Relaxed structures: Ga3Al2P5

In Ga3Al2P5, one P atom in 15 (site 4 of 5) was replaced by S or Ge. All runs used one cell of 30 atoms, in which the atoms and the lattice relaxed.

Ga3Al2P5 (Cm), relaxed in PBE (VASP):
{"group": "Cm", "cell": {"a": 6.745, "b": 3.895, "c": 16.04, "beta": 98.05}, "sites": [["Al", "2a", 0.1001, 0.5, 0.8002], ["Al", "2a", 0.3999, 0, 0.2002], ["Ga", "2a", 0.0001, 0, 0.9999], ["Ga", "2a", 0.1999, 0, 0.6], ["Ga", "2a", 0.3001, 0.5, 0.4001], ["P", "2a", 0.05, 0.5, 0.6503], ["P", "2a", 0.1502, 0, 0.45], ["P", "2a", 0.2497, 0.5, 0.2496], ["P", "2a", 0.3502, 0, 0.0503], ["P", "2a", 0.4499, 0.5, 0.8495]]}

S substituting for P (site 4 of 5) in Ga3Al2P5 (Cm), 1 in 15, relaxed in PBE (VASP):
30
Lattice="0.0181 6.7512 -0.0013 5.8738 3.3912 -0.0026 -1.9527 -1.1274 -15.8719" pbc="T T T"
Ga -1.942 -1.122 -15.869
Ga 0.012 2.26 -15.87
Ga 1.981 5.631 -15.871
P 0.003 2.25 -13.479
P 3.915 2.26 -13.48
P 1.969 5.629 -13.48
Al 1.961 1.132 -12.704
Al 0.014 4.504 -12.701
Al 3.925 4.511 -12.702
P 1.965 1.134 -10.319
P 0.015 4.503 -10.317
P 3.926 4.512 -10.319
Ga 0.009 0.005 -9.538
Ga 1.974 3.386 -9.539
Ga 3.938 6.767 -9.54
P 0.009 0.005 -7.135
P 1.949 3.385 -7.14
P 3.924 6.747 -7.141
Ga 3.919 2.262 -6.497
Ga 0.008 2.253 -6.361
Ga 1.973 5.632 -6.362
P 0.002 2.255 -3.966
P 1.972 5.625 -3.967
S 3.912 2.259 -3.93
Al 1.925 1.111 -3.143
Al 0.047 4.491 -3.141
Al 3.931 4.547 -3.142
P 1.966 1.135 -0.791
P 0.004 4.505 -0.792
P 3.922 4.501 -0.793

Ge substituting for P (site 4 of 5) in Ga3Al2P5 (Cm), 1 in 15, relaxed in PBE (VASP):
30
Lattice="-0.0021 6.7713 0.0015 5.861 3.3838 0.0029 -1.9596 -1.1314 -15.9406" pbc="T T T"
Ga 0.003 2.252 -15.92
Ga 3.898 2.251 -15.924
Ga 1.95 5.648 -15.918
P 0 2.254 -13.525
P 3.901 2.252 -13.529
P 1.95 5.645 -13.523
Al -0.006 4.513 -12.757
Al 3.903 4.509 -12.756
Al 1.951 1.127 -12.748
P 1.954 1.128 -10.368
P -0.013 4.514 -10.375
P 3.901 4.503 -10.373
Ga 0 0 -9.579
Ga 1.938 3.388 -9.579
Ga 3.901 6.756 -9.578
P -0.002 -0.001 -7.202
P 1.945 3.385 -7.202
P 3.902 6.764 -7.201
Ga -0.006 2.254 -6.395
Ga 3.899 2.251 -6.402
Ga 1.947 5.639 -6.393
P -0.001 2.255 -3.991
Ge 3.909 2.257 -3.972
P 1.95 5.643 -3.99
Al 1.903 1.099 -3.166
Al 0.043 4.484 -3.164
Al 3.902 4.567 -3.162
P 1.946 1.124 -0.774
P 0.016 4.508 -0.771
P 3.91 4.531 -0.77
